Relaxed structures: TaIr5

Films of TaIr5 with (100) faces were cut to different thicknesses. Each has the bulk's composition, and bare surfaces. The in-plane lattice was held at the bulk's, and all atoms relaxed.

The (100) surface of TaIr5 (Cmmm), 3.9 Å film, relaxed in r2SCAN:
12
Lattice="11.6458 0 0 0 3.8897 0 0 0 14.9347" pbc="T T F"
Ta 5.823 0 6.386
Ir 3.768 1.945 6.463
Ir 7.878 1.945 6.463
Ir 1.854 0 6.786
Ir 9.792 0 6.786
Ir 0 1.945 6.836
Ir 3.969 0 8.149
Ir 7.677 0 8.149
Ir 5.823 1.945 8.099
Ta 0 0 8.549
Ir 2.055 1.945 8.472
Ir 9.591 1.945 8.472

The (100) surface of TaIr5 (Cmmm), 3.9 Å film, relaxed in PBEsol:
12
Lattice="11.6007 0 0 0 3.8722 0 0 0 14.9347" pbc="T T F"
Ta 5.8 0 6.386
Ir 3.755 1.936 6.479
Ir 7.845 1.936 6.479
Ir 1.847 0 6.765
Ir 9.754 0 6.765
Ir 0 1.936 6.83
Ir 5.8 1.936 8.104
Ir 3.953 0 8.169
Ir 7.647 0 8.169
Ta 0 0 8.549
Ir 2.045 1.936 8.456
Ir 9.556 1.936 8.456

The (100) surface of TaIr5 (Cmmm), 5.8 Å film, relaxed in r2SCAN:
18
Lattice="11.6458 0 0 0 3.8897 0 0 0 16.8694" pbc="T T F"
Ta 5.823 0 6.507
Ir 1.944 0 6.589
Ir 9.701 0 6.589
Ir 0 1.945 6.607
Ir 3.867 1.945 6.602
Ir 7.779 1.945 6.602
Ta 0 0 8.435
Ir 4.011 0 8.435
Ir 7.635 0 8.435
Ir 1.947 1.945 8.435
Ir 5.823 1.945 8.435
Ir 9.699 1.945 8.435
Ir 1.944 0 10.28
Ir 9.701 0 10.28
Ir 0 1.945 10.263
Ir 3.867 1.945 10.268
Ir 7.779 1.945 10.268
Ta 5.823 0 10.362

The (100) surface of TaIr5 (Cmmm), 5.8 Å film, relaxed in PBEsol:
18
Lattice="11.6007 0 0 0 3.8722 0 0 0 16.8694" pbc="T T F"
Ta 5.8 0 6.505
Ir 1.937 0 6.595
Ir 9.664 0 6.595
Ir 0 1.936 6.609
Ir 3.849 1.936 6.608
Ir 7.751 1.936 6.608
Ta 0 0 8.435
Ir 3.985 0 8.435
Ir 7.615 0 8.435
Ir 1.94 1.936 8.435
Ir 5.8 1.936 8.435
Ir 9.661 1.936 8.435
Ir 1.937 0 10.275
Ir 9.664 0 10.275
Ir 0 1.936 10.26
Ir 3.849 1.936 10.261
Ir 7.751 1.936 10.261
Ta 5.8 0 10.364

The (100) surface of TaIr5 (Cmmm), 7.7 Å film, relaxed in r2SCAN:
24
Lattice="11.6458 0 0 0 3.8897 0 0 0 18.804" pbc="T T F"
Ta 5.823 0 6.534
Ir 1.965 0 6.588
Ir 9.681 0 6.588
Ir 0 1.945 6.602
Ir 3.864 1.945 6.588
Ir 7.782 1.945 6.588
Ta 0 0 8.352
Ir 3.962 0 8.389
Ir 7.683 0 8.389
Ir 1.947 1.945 8.435
Ir 5.823 1.945 8.404
Ir 9.699 1.945 8.435
Ir 1.86 0 10.415
Ir 9.785 0 10.415
Ir 0 1.945 10.4
Ir 3.876 1.945 10.369
Ir 7.77 1.945 10.369
Ta 5.823 0 10.452
Ir 3.858 0 12.216
Ir 7.788 0 12.216
Ir 1.959 1.945 12.216
Ir 5.823 1.945 12.202
Ir 9.687 1.945 12.216
Ta 0 0 12.27

The (100) surface of TaIr5 (Cmmm), 7.7 Å film, relaxed in PBEsol:
24
Lattice="11.6007 0 0 0 3.8722 0 0 0 18.804" pbc="T T F"
Ta 5.8 0 6.53
Ir 1.952 0 6.6
Ir 9.649 0 6.6
Ir 0 1.936 6.615
Ir 3.842 1.936 6.595
Ir 7.759 1.936 6.595
Ta 0 0 8.368
Ir 3.937 0 8.389
Ir 7.664 0 8.389
Ir 1.939 1.936 8.444
Ir 5.8 1.936 8.397
Ir 9.662 1.936 8.444
Ir 1.863 0 10.415
Ta 5.8 0 10.436
Ir 9.738 0 10.415
Ir 0 1.936 10.407
Ir 3.861 1.936 10.36
Ir 7.739 1.936 10.36
Ir 3.848 0 12.204
Ir 7.752 0 12.204
Ir 1.959 1.936 12.209
Ir 5.8 1.936 12.19
Ir 9.642 1.936 12.209
Ta 0 0 12.274
